Relaxed structures: Zn2GaAl3O8

One point defect at a time was put into Zn2GaAl3O8: O vacancy (site 7 of 8); Ga-on-Al antisite (site 1 of 3); Al-on-Zn antisite (site 1 of 2). The perfect cell has 28 atoms. Its lattice was held, and the atoms relaxed.

Zn2GaAl3O8 (P1), relaxed in PBEsol (VASP):
28
Lattice="-0.5922 3.0906 5.3191 0.5922 3.0906 -5.3191 -8.5646 -1.5453 -0.0562" pbc="T T T"
O -7.179 1.545 -3.497
Ga -5.149 1.545 -3.277
O -3.19 1.545 -3.053
Al -8.148 3.091 -2.7
O -5.323 3.091 -2.343
Zn -2.548 3.091 -2.053
O -0.609 3.091 -1.853
O -7.437 0 -0.821
O -7.437 3.091 -0.821
Al -5.484 0 -0.603
Al -5.484 3.091 -0.603
O -3.571 0 -0.388
O -3.571 3.09 -0.388
Al -8.442 1.545 -0.044
Al -8.442 4.636 -0.044
O -5.607 1.545 0.223
O -5.607 4.636 0.223
Zn -2.844 1.545 0.558
Zn -2.844 4.636 0.558
O -0.913 1.545 0.786
O -0.913 4.636 0.786
O -7.771 1.545 1.822
Ga -5.741 1.545 2.042
O -3.782 1.545 2.266
Al -8.741 3.091 2.619
O -5.916 3.091 2.976
Zn -3.141 3.091 3.266
O -1.201 3.091 3.466

A neutral O vacancy (site 7 of 8) in Zn2GaAl3O8 (P1), 28-atom cell, relaxed in PBEsol (VASP):
27
Lattice="-0.5922 3.0906 5.3191 0.5922 3.0906 -5.3191 -8.5646 -1.5453 -0.0562" pbc="T T T"
O -7.197 1.589 -3.488
Ga -5.169 1.738 -3.171
O -3.167 1.569 -3.054
Al -8.191 3.096 -2.716
Zn -2.496 3.085 -2.067
O -0.586 3.098 -1.84
O -7.369 3.096 -0.902
O -7.443 -0.005 -0.828
Al -5.468 -0.003 -0.62
Al -5.5 3.093 -0.566
O -3.618 3.097 -0.468
O -3.558 -0.009 -0.401
Al -8.427 1.526 -0.05
Al -8.438 4.655 -0.058
O -5.611 1.532 0.266
O -5.613 4.649 0.27
Zn -2.894 1.555 0.542
Zn -2.847 4.625 0.543
O -0.945 1.555 0.767
O -0.872 4.629 0.755
O -7.78 1.504 1.839
Ga -5.761 1.356 2.15
O -3.775 1.517 2.278
Al -8.696 3.088 2.624
O -5.918 3.094 2.928
Zn -3.164 3.091 3.243
O -1.208 3.083 3.467

A neutral Ga-on-Al antisite (site 1 of 3) in Zn2GaAl3O8 (P1), 28-atom cell, relaxed in PBEsol (VASP):
28
Lattice="-0.5922 3.0906 5.3191 0.5922 3.0906 -5.3191 -8.5646 -1.5453 -0.0562" pbc="T T T"
O -7.176 1.545 -3.446
Ga -5.145 1.546 -3.275
O -3.193 1.547 -3.056
Al -8.155 3.091 -2.7
O -5.307 3.091 -2.341
Zn -2.558 3.093 -2.054
O -0.629 3.09 -1.853
O -7.426 0.043 -0.846
O -7.427 3.047 -0.845
Al -5.471 0.003 -0.604
Al -5.476 3.088 -0.605
O -3.56 -0.005 -0.384
O -3.574 3.095 -0.386
Al -8.446 1.545 -0.045
Ga -8.437 4.637 -0.044
O -5.589 1.544 0.224
O -5.63 4.637 0.218
Zn -2.854 1.55 0.561
Zn -2.845 4.631 0.562
O -0.927 1.592 0.812
O -0.924 4.589 0.814
O -7.75 1.545 1.824
Ga -5.749 1.545 2.041
O -3.786 1.544 2.265
Al -8.747 3.09 2.62
O -5.893 3.091 2.979
Zn -3.152 3.089 3.258
O -1.208 3.091 3.411

A neutral Al-on-Zn antisite (site 1 of 2) in Zn2GaAl3O8 (P1), 28-atom cell, relaxed in PBEsol (VASP):
28
Lattice="-0.5922 3.0906 5.3191 0.5922 3.0906 -5.3191 -8.5646 -1.5453 -0.0562" pbc="T T T"
O -7.214 1.503 -3.522
Ga -5.222 1.544 -3.284
O -3.106 1.548 -3.161
Al -8.183 3.095 -2.711
O -5.311 3.082 -2.324
Zn -2.536 3.082 -2.056
O -0.584 3.088 -1.848
O -7.424 0.004 -0.82
O -7.468 3.088 -0.774
Al -5.529 -0.003 -0.603
Al -5.558 3.095 -0.601
O -3.484 -0.107 -0.315
O -3.498 3.198 -0.326
Al -8.475 4.647 -0.056
Al -8.465 1.535 -0.05
O -5.522 1.546 0.205
O -5.587 4.638 0.221
Zn -2.838 1.55 0.555
Al -2.897 4.632 0.563
O -0.89 1.548 0.785
O -1.084 4.633 0.751
O -7.779 1.589 1.797
Ga -5.72 1.549 2.043
O -3.76 1.535 2.266
Al -8.761 3.086 2.638
O -5.821 3.104 3.005
Zn -3.14 3.092 3.257
O -1.177 3.093 3.468
